Co2CCl2 (P-3m1)

This crystal was derived from Ti2CCl2 (P-3m1) by replacing Ti by Co.

How was it computed?
rVV10: plane-wave DFT (our DFT code), gave the structure
HSEsol: hybrid DFT (our DFT code), at the rVV10 geometry
LDA: plane-wave DFT (VASP), at the rVV10 geometry
LDA (VWN): all-electron DFT (FLEUR), at the rVV10 geometry

Computing times, on virtual CPUs of a shared Intel Xeon (Granite Rapids) server
Method | k-points | One run
rVV10 (our DFT code) | 13×13×4 | 2.2 min on 1 CPU
LDA (VASP) | 13×13×4 | not given
LDA (VWN) (FLEUR) | 13×13×4 | not given
HSEsol (our DFT code) | 7×7×2 | 88 s on 2 CPUs
One run is the wall time to compute the 5-atom cell from scratch, at fixed geometry with those k-points, plus any analysis of its bands, orbitals and charges, which differs between methods.

The density of states is a broadened average over interpolated bands, and can be 20% or more from the value at the Fermi level itself. The formation energy's elemental references include diamond-cubic C. The spins were started parallel, and another order may lie lower. The geometry comes from the rVV10 functional, which tends to make lattice constants too large, by up to about 3%.

Where are the atoms?
The crystal is trigonal (P-3m1). Its primitive cell in extended XYZ format, in Å:
5
Lattice="3.1498 0 0 -1.5749 2.7278 0 0 0 8.1091" pbc="T T T"
C 0 0 4.055
Cl 0 1.819 1.526
Cl 1.575 0.909 6.583
Co 0 1.819 4.939
Co 1.575 0.909 3.171

What does the calculation predict?
Property | Method and value
Formation energy (eV/atom) | rVV10 gives −0.134
Spin moment per atom (μB) | rVV10 gives 0.36, HSEsol gives 0.55, LDA gives 0.27, LDA (VWN) gives 0.28
Volume per atom (Å³) | rVV10 gives 13.94
Bulk modulus (GPa) | rVV10 gives 61
Density of states at E_F (states/eV per atom) | rVV10 gives 0.53, LDA gives 0.76, LDA (VWN) gives 0.72
Shear modulus (GPa) | rVV10 gives 19

It has no band gap in rVV10, and the states at the Fermi level are mainly Co d and Cl p. Local-orbital LDA in the program CP2K disagrees on the volume per atom, giving 12.68 Å³.

What is known of its stability?
At 0 K, rVV10 finds it unstable, with imaginary vibration at the zone centre (down to 110i cm⁻¹), though local-orbital LDA in the program CP2K finds no imaginary vibration at the zone centre.